Relaxed structures: PdFePtNi

Superlattices of PdFePtNi and PdFeCoNi were built with (001) interfaces. Each has n planes of Pt and then n of Co, and n was varied. Indices refer to the conventional cell of the ordered crystal (Pmmm). On the tetragonal axes of the simpler crystal in which Pd and Fe aren't told apart, (001) is of the type {100}. Each stands free: its atoms and lattice relaxed, so the two kinds of layer share one in-plane lattice. The two pure crystals are given unstrained, in the same structure.

Pd2Fe2CoPtNi2 (Pmmm), 2 + 2 superlattice, spin-polarized, relaxed in PBE (VASP):
{"group": "Pmmm", "cell": {"a": 3.648, "b": 3.741, "c": 15.262}, "sites": [["Co", "2q", 0, 0, 0.1211], ["Fe", "2t", 0.5, 0.5, 0.1205], ["Fe", "2t", 0.5, 0.5, 0.3702], ["Ni", "1b", 0.5, 0, 0], ["Ni", "1d", 0.5, 0, 0.5], ["Ni", "2s", 0.5, 0, 0.2408], ["Pd", "1e", 0, 0.5, 0], ["Pd", "1g", 0, 0.5, 0.5], ["Pd", "2r", 0, 0.5, 0.2408], ["Pt", "2q", 0, 0, 0.3716]]}
